Relaxed structures: MgV2O4

In MgV2O4, one Mg atom in 4 was replaced by Na or Al. All runs used one cell of 28 atoms, in which the atoms and the lattice relaxed.

MgV2O4 (I41/amd), spin-polarized, not the ground state, relaxed in r2SCAN+D3(BJ)-ATM:
{"group": "I4_1/amd", "origin": 2, "cell": {"a": 5.92, "c": 8.37}, "sites": [["Mg", "4b", 0, 0.25, 0.375], ["O", "16h", 0, 0.0191, 0.7595], ["V", "8c", 0, 0, 0]]}

Na substituting for Mg in MgV2O4 (I41/amd), 1 in 4, spin-polarized, not the ground state, relaxed in r2SCAN:
{"group": "P-4m2", "cell": {"a": 5.958, "c": 8.419}, "sites": [["Mg", "1b", 0.5, 0.5, 0], ["Mg", "2g", 0, 0.5, 0.7465], ["Na", "1d", 0, 0, 0.5], ["O", "4j", 0, 0.2291, 0.8821], ["O", "4j", 0, 0.2852, 0.3509], ["O", "4k", 0.2304, 0.5, 0.1297], ["O", "4k", 0.2695, 0.5, 0.6136], ["V", "4j", 0, 0.2515, 0.1201], ["V", "4k", 0.2496, 0.5, 0.3711]]}

Na substituting for Mg in MgV2O4 (I41/amd), 1 in 4, spin-polarized, not the ground state, relaxed in PBEsol:
{"group": "P-4m2", "cell": {"a": 5.918, "c": 8.401}, "sites": [["Mg", "1b", 0.5, 0.5, 0], ["Mg", "2g", 0, 0.5, 0.7472], ["Na", "1d", 0, 0, 0.5], ["O", "4j", 0, 0.2309, 0.882], ["O", "4j", 0, 0.288, 0.3507], ["O", "4k", 0.2301, 0.5, 0.1323], ["O", "4k", 0.2666, 0.5, 0.6135], ["V", "4j", 0, 0.2493, 0.1202], ["V", "4k", 0.2526, 0.5, 0.3734]]}

Na substituting for Mg in MgV2O4 (I41/amd), 1 in 4, spin-polarized, not the ground state, relaxed in r2SCAN+D3(BJ)-ATM:
{"group": "P-4m2", "cell": {"a": 5.944, "c": 8.399}, "sites": [["Mg", "1b", 0.5, 0.5, 0], ["Mg", "2g", 0, 0.5, 0.7465], ["Na", "1d", 0, 0, 0.5], ["O", "4j", 0, 0.2294, 0.882], ["O", "4j", 0, 0.2848, 0.3512], ["O", "4k", 0.2306, 0.5, 0.1297], ["O", "4k", 0.2693, 0.5, 0.6137], ["V", "4j", 0, 0.2515, 0.1201], ["V", "4k", 0.2496, 0.5, 0.3712]]}

Al substituting for Mg in MgV2O4 (I41/amd), 1 in 4, spin-polarized, not the ground state, relaxed in r2SCAN:
{"group": "P-4m2", "cell": {"a": 5.935, "c": 8.333}, "sites": [["Al", "1d", 0, 0, 0.5], ["Mg", "1b", 0.5, 0.5, 0], ["Mg", "2g", 0, 0.5, 0.7527], ["O", "4j", 0, 0.2315, 0.8862], ["O", "4j", 0, 0.252, 0.381], ["O", "4k", 0.229, 0.5, 0.1407], ["O", "4k", 0.272, 0.5, 0.6202], ["V", "4j", 0, 0.2461, 0.1293], ["V", "4k", 0.2517, 0.5, 0.3809]]}

Al substituting for Mg in MgV2O4 (I41/amd), 1 in 4, spin-polarized, not the ground state, relaxed in PBEsol:
{"group": "P-4m2", "cell": {"a": 5.87, "c": 8.353}, "sites": [["Al", "1d", 0, 0, 0.5], ["Mg", "1b", 0.5, 0.5, 0], ["Mg", "2g", 0, 0.5, 0.7526], ["O", "4j", 0, 0.2349, 0.8894], ["O", "4j", 0, 0.2501, 0.3776], ["O", "4k", 0.2293, 0.5, 0.1399], ["O", "4k", 0.2699, 0.5, 0.6178], ["V", "4j", 0, 0.2447, 0.1294], ["V", "4k", 0.2513, 0.5, 0.3784]]}

Al substituting for Mg in MgV2O4 (I41/amd), 1 in 4, spin-polarized, not the ground state, relaxed in r2SCAN+D3(BJ)-ATM:
{"group": "P-4m2", "cell": {"a": 5.923, "c": 8.31}, "sites": [["Al", "1d", 0, 0, 0.5], ["Mg", "1b", 0.5, 0.5, 0], ["Mg", "2g", 0, 0.5, 0.7527], ["O", "4j", 0, 0.2317, 0.8861], ["O", "4j", 0, 0.2521, 0.3812], ["O", "4k", 0.2292, 0.5, 0.1406], ["O", "4k", 0.2718, 0.5, 0.6205], ["V", "4j", 0, 0.2461, 0.1293], ["V", "4k", 0.2517, 0.5, 0.381]]}
